Computed properties of AuGaAlSb3 (Imm2)

This crystal was built from InGaAlP3 (Imm2; itself made from InGaAlSb3 by substitution) by replacing P by Sb, then replacing In by Au.

PBEsol: plane-wave DFT (VASP), gave the structure
SevenNet-0: machine-learned potential, relaxed for itself

Computing times, on virtual CPUs of a shared server
Method | k-points | One run
PBEsol (VASP) | 9×9×9 | 3.6 min on 1 CPU
SCAN (VASP) | 9×9×9 | 9.7 min on 2 CPUs
SevenNet-0 | n/a | under 1 s on 1 CPU
One run is the wall time to compute the 6-atom cell from scratch, at fixed geometry with those k-points, plus any analysis of its bands, orbitals and charges, which differs between methods.

The density of states is a broadened average over interpolated bands, and can be 20% or more from the value at the Fermi level itself.

The crystal is orthorhombic, Imm2 (No. 44), with a = 4.283 Å, b = 4.289 Å, c = 18.759 Å. Its sites are Al 2a (0, 0, 0.6664); Sb 2b (1/2, 0, 1/4), 2b (0, 1/2, 0.4175), 2b (0, 1/2, 0.0822); Ga 2a (0, 0, 0.9998); Au 2a (0, 0, 0.3341).

At 0 K, SevenNet-0 finds no imaginary vibration in a supercell of 24 atoms.

Method | Formation energy (eV/atom) | Volume per atom (Å³) | Bulk modulus (GPa) | Density of states at E_F (states/eV per atom)
PBEsol | 0.010 | 28.72 | n/a | 0.38
SevenNet-0 | −0.093 | 30.47 | 48 | n/a

It has no band gap in PBEsol, and the states at the Fermi level are mainly Sb p and Au d.